Relaxed structures: AuAg3

In AuAg3, every Ag atom was replaced by Cu, Pd or In. Each began in the structure of AuAg3, and the atoms and the lattice relaxed within its symmetry.

AuAg3 (Pmm2), relaxed in PBEsol (our DFT code):
{"group": "Pmm2", "cell": {"a": 2.844, "b": 4.723, "c": 4.987}, "sites": [["Ag", "1a", 0, 0, 0.0018], ["Ag", "1b", 0, 0.5, 0.3314], ["Ag", "1c", 0.5, 0, 0.5013], ["Au", "1d", 0.5, 0.5, 0.8313]]}

AuAg3 (Pmm2), relaxed in LDA (VASP):
{"group": "Pmm2", "cell": {"a": 2.812, "b": 4.67, "c": 4.934}, "sites": [["Ag", "1a", 0, 0, 0.0023], ["Ag", "1b", 0, 0.5, 0.3314], ["Ag", "1c", 0.5, 0, 0.5009], ["Au", "1d", 0.5, 0.5, 0.8312]]}

AuCu3 (Pmm2), relaxed in PBEsol (our DFT code):
{"group": "Pmm2", "cell": {"a": 2.683, "b": 4.264, "c": 4.523}, "sites": [["Au", "1d", 0.5, 0.5, 0.8335], ["Cu", "1a", 0, 0, 0.0113], ["Cu", "1b", 0, 0.5, 0.335], ["Cu", "1c", 0.5, 0, 0.4859]]}

AuCu3 (Pmm2), relaxed in LDA (VASP):
{"group": "Pmm2", "cell": {"a": 2.665, "b": 4.218, "c": 4.481}, "sites": [["Au", "1d", 0.5, 0.5, 0.8334], ["Cu", "1a", 0, 0, 0.0122], ["Cu", "1b", 0, 0.5, 0.3351], ["Cu", "1c", 0.5, 0, 0.4851]]}

AuPd3 (Pmm2), relaxed in PBEsol (our DFT code):
{"group": "Pmm2", "cell": {"a": 2.753, "b": 4.616, "c": 4.79}, "sites": [["Au", "1d", 0.5, 0.5, 0.8315], ["Pd", "1a", 0, 0, 0.0042], ["Pd", "1b", 0, 0.5, 0.3324], ["Pd", "1c", 0.5, 0, 0.4977]]}

AuPd3 (Pmm2), relaxed in LDA (VASP):
{"group": "Pmm2", "cell": {"a": 2.73, "b": 4.581, "c": 4.749}, "sites": [["Au", "1d", 0.5, 0.5, 0.8315], ["Pd", "1a", 0, 0, 0.0043], ["Pd", "1b", 0, 0.5, 0.3326], ["Pd", "1c", 0.5, 0, 0.4974]]}

AuIn3 (Pmm2), unstable to distortion according to a learned potential, relaxed in LDA (VASP):
{"group": "Pmm2", "cell": {"a": 4.271, "b": 4.464, "c": 4.559}, "sites": [["Au", "1d", 0.5, 0.5, 0.913], ["In", "1a", 0, 0, 0.9185], ["In", "1b", 0, 0.5, 0.4158], ["In", "1c", 0.5, 0, 0.4185]]}

AuCu3 (Pmm2), held on the lattice of AuAg3, relaxed in PBEsol (our DFT code):
{"group": "Pmm2", "cell": {"a": 2.844, "b": 4.723, "c": 4.987}, "sites": [["Au", "1d", 0.5, 0.5, 0.8267], ["Cu", "1a", 0, 0, 0.0305], ["Cu", "1b", 0, 0.5, 0.3304], ["Cu", "1c", 0.5, 0, 0.4782]]}

AuCu3 (Pmm2), held on the lattice of AuAg3, relaxed in LDA (VASP):
{"group": "Pmm2", "cell": {"a": 2.812, "b": 4.67, "c": 4.934}, "sites": [["Au", "1d", 0.5, 0.5, 0.8265], ["Cu", "1a", 0, 0, 0.0322], ["Cu", "1b", 0, 0.5, 0.3304], ["Cu", "1c", 0.5, 0, 0.4767]]}
